Relaxed structures: CaMgAgGa

Films of CaMgAgGa with (110) faces were cut to different thicknesses. Each has the bulk's composition, and bare surfaces. The in-plane lattice was held at the bulk's, and all atoms relaxed.

CaMgAgGa (F-43m), relaxed in PBEsol:
{"group": "F-43m", "cell": {"a": 6.911}, "sites": [["Ag", "4c", 0.25, 0.25, 0.25], ["Ca", "4a", 0, 0, 0], ["Ga", "4d", 0.25, 0.25, 0.75], ["Mg", "4b", 0, 0, 0.5]]}

The (110) surface of CaMgAgGa (F-43m), 4.9 Å film, relaxed in r2SCAN:
8
Lattice="6.972 0 0 0 4.93 0 0 0 15.4433" pbc="T T F"
Ca 3.419 2.465 6.036
Ga 1.436 0 6.568
Ag 5.614 0 6.731
Mg 6.961 2.465 6.888
Mg 3.475 0 8.555
Ag 2.128 2.465 8.713
Ga 4.922 2.465 8.875
Ca 6.905 0 9.407

The (110) surface of CaMgAgGa (F-43m), 4.9 Å film, relaxed in PBEsol:
8
Lattice="6.911 0 0 0 4.8868 0 0 0 15.4433" pbc="T T F"
Ca 3.41 2.443 6.043
Ga 1.43 0 6.581
Ag 5.544 0 6.759
Mg 6.894 2.443 6.85
Mg 3.438 0 8.593
Ag 2.089 2.443 8.684
Ga 4.885 2.443 8.862
Ca 6.866 0 9.4

The (110) surface of CaMgAgGa (F-43m), 7.3 Å film, relaxed in r2SCAN:
12
Lattice="6.972 0 0 0 4.93 0 0 0 17.8867" pbc="T T F"
Ca 3.43 2.465 6.194
Ga 1.518 0 6.308
Ag 5.458 0 6.528
Mg 0.023 2.465 6.681
Ca 0.019 0 8.943
Mg 3.463 0 8.943
Ag 2.026 2.465 8.943
Ga 5.007 2.465 8.943
Mg 0.023 2.465 11.206
Ag 5.458 0 11.358
Ga 1.518 0 11.579
Ca 3.43 2.465 11.693

The (110) surface of CaMgAgGa (F-43m), 7.3 Å film, relaxed in PBEsol:
12
Lattice="6.911 0 0 0 4.8868 0 0 0 17.8867" pbc="T T F"
Ca 3.418 2.443 6.211
Ga 1.548 0 6.37
Ag 5.347 0 6.603
Mg 0.015 2.443 6.69
Ca 0.033 0 8.943
Mg 3.431 0 8.943
Ag 2.009 2.443 8.943
Ga 4.971 2.443 8.943
Mg 0.015 2.443 11.197
Ag 5.347 0 11.284
Ga 1.548 0 11.517
Ca 3.418 2.443 11.676

The (110) surface of CaMgAgGa (F-43m), 9.8 Å film, relaxed in r2SCAN:
16
Lattice="6.972 0 0 0 4.93 0 0 0 20.33" pbc="T T F"
Ca 3.433 2.465 5.821
Ga 1.497 0 6.369
Mg 0.003 2.465 6.49
Ag 5.536 0 6.599
Ag 2.012 2.465 8.41
Ga 5.007 2.465 8.505
Mg 3.444 0 8.57
Ca 6.957 0 9.199
Ca 3.471 2.465 11.131
Ga 1.521 0 11.825
Mg 6.93 2.465 11.76
Ag 5.498 0 11.92
Ag 2.05 2.465 13.731
Mg 3.489 0 13.84
Ga 4.983 2.465 13.961
Ca 6.919 0 14.509

The (110) surface of CaMgAgGa (F-43m), 9.8 Å film, relaxed in PBEsol:
16
Lattice="6.911 0 0 0 4.8868 0 0 0 20.33" pbc="T T F"
Ca 3.424 2.443 5.935
Ga 1.538 0 6.472
Mg 0.001 2.443 6.516
Ag 5.407 0 6.677
Ag 1.953 2.443 8.501
Ga 5.003 2.443 8.584
Mg 3.413 0 8.765
Ca 6.905 0 9.174
Ca 3.45 2.443 11.156
Mg 6.868 2.443 11.565
Ga 1.547 0 11.747
Ag 5.409 0 11.829
Ag 1.952 2.443 13.653
Mg 3.457 0 13.814
Ga 4.993 2.443 13.858
Ca 6.879 0 14.395

The (110) surface of CaMgAgGa (F-43m), 12.2 Å film, relaxed in r2SCAN:
20
Lattice="6.972 0 0 0 4.93 0 0 0 22.7734" pbc="T T F"
Ca 3.446 2.465 6.086
Ga 1.528 0 6.403
Ag 5.471 0 6.644
Mg 0.047 2.465 6.619
Mg 3.455 0 8.798
Ag 1.937 2.465 8.776
Ga 5.064 2.465 8.75
Ca 6.965 0 9.1
Ga 1.876 0 11.387
Ag 5.017 0 11.387
Mg 0.033 2.465 11.387
Ca 3.482 2.465 11.387
Ca 6.965 0 13.673
Mg 3.455 0 13.975
Ag 1.937 2.465 13.998
Ga 5.064 2.465 14.023
Ag 5.471 0 16.129
Mg 0.047 2.465 16.154
Ga 1.528 0 16.371
Ca 3.446 2.465 16.687

The (110) surface of CaMgAgGa (F-43m), 12.2 Å film, relaxed in PBEsol:
20
Lattice="6.911 0 0 0 4.8868 0 0 0 22.7734" pbc="T T F"
Ca 3.432 2.443 6.129
Ga 1.541 0 6.476
Mg 0.034 2.443 6.635
Ag 5.394 0 6.689
Mg 3.428 0 8.837
Ag 1.909 2.443 8.789
Ga 5.028 2.443 8.783
Ca 6.908 0 9.114
Ga 1.859 0 11.387
Ag 4.987 0 11.387
Mg 0.013 2.443 11.387
Ca 3.447 2.443 11.387
Ca 6.908 0 13.659
Mg 3.428 0 13.937
Ag 1.909 2.443 13.985
Ga 5.028 2.443 13.99
Ag 5.394 0 16.084
Mg 0.034 2.443 16.138
Ga 1.541 0 16.297
Ca 3.432 2.443 16.644
